Tetragonal Rb2TlFeO4 from first principles

This crystal was built from K2TlFeO4 (I-4) by replacing K by Rb.

Structure relaxed by r2SCAN in the program VASP. Also run on that structure: G0W0@r2SCAN (VASP). Relaxed separately: PBEsol (VASP).

Computing times, on virtual CPUs of a shared Intel Xeon server
Method | k-points | One run
r2SCAN (VASP) | 6×6×6 | not given
PBEsol (VASP) | 6×6×6 | not given
rSCAN (GPAW) | 6×6×6 | 8.1 min on 6 CPUs
PBEsol0 (VASP) | 3×3×3 | not given
HSE06 (VASP) | 3×3×3 | not given
G0W0@r2SCAN (VASP) | 3×3×3 | not given
evGW0@r2SCAN (VASP) | 3×3×3 | not given
PBEsol+DMFT (w2dynamics) | 8×8×8 | not given
One run is the wall time to compute the 8-atom cell from scratch, at fixed geometry with those k-points, plus any analysis of its bands, orbitals and charges, which differs between methods. Semilocal runs correct the energies, forces and stresses of PBEsol0 (VASP) and HSE06 (VASP) for a coarse k-mesh, and a single run's time leaves them out. DMFT's k-points and times are for primitive cells, which can have fewer atoms, and one run covers its bands and all the iterations of its loop.

The G0W0@r2SCAN gap is rough, as its basis and k-mesh aren't fully converged. Spin-orbit coupling is left out of the properties listed below, though the crystal holds Tl. Bulk Rb2TlFeO4 was computed with parallel spins. At its relaxed geometry under PBEsol, one antiparallel start ends about 65 meV per magnetic atom lower, so the moment, gap and stability given are not the ground state's.

Band gap (eV): r2SCAN gives 0.69, G0W0@r2SCAN gives 1.52, PBEsol gives 0.00
Formation energy (eV/atom): r2SCAN gives −1.418, PBEsol gives −1.223
Spin moment per atom (μB): r2SCAN gives 0.63, PBEsol gives 0.62
Volume per atom (Å³): r2SCAN gives 18.54, PBEsol gives 18.34

In r2SCAN the valence edge is mainly O p and Fe d; the conduction edge is mainly O p and Tl s. The self-consistent evGW0@r2SCAN in the program VASP gives a band gap of 1.68 eV. The hybrid PBEsol0 in the program VASP disagrees on the band gap, giving 2.65 eV. The hybrid HSE06 in the program VASP disagrees on the band gap, giving 2.22 eV. Dynamical mean-field theory (PBEsol+DMFT in w2dynamics; U = 7.2 eV and J = 0.82 eV on Fe d; a static U of 8 eV on O p) describes the paramagnet at 600 K. Such results depend on U and J, and a gap is typically 0.6 eV off. The paramagnet is an insulator, whose states are 39% Fe d just below the gap and 2% just above. It has a gap of about 1.6 eV and unscreened d moments of up to 4.6 μB.

At 0 K, PBEsol finds almost no stiffness against one strain.

The crystal is tetragonal (I-4). Its primitive cell in POSCAR format:
Rb2TlFeO4
1.0
-3.0706 3.0706 3.9333
3.0706 -3.0706 3.9333
3.0706 3.0706 -3.9333
O Rb Fe Tl
4 2 1 1
Direct
0.6447 0.229 0.135
0.4903 0.3553 0.5843
0.094 0.5097 0.865
0.771 0.906 0.4157
0 0 0
0.25 0.75 0.5
0.75 0.25 0.5
0.5 0.5 0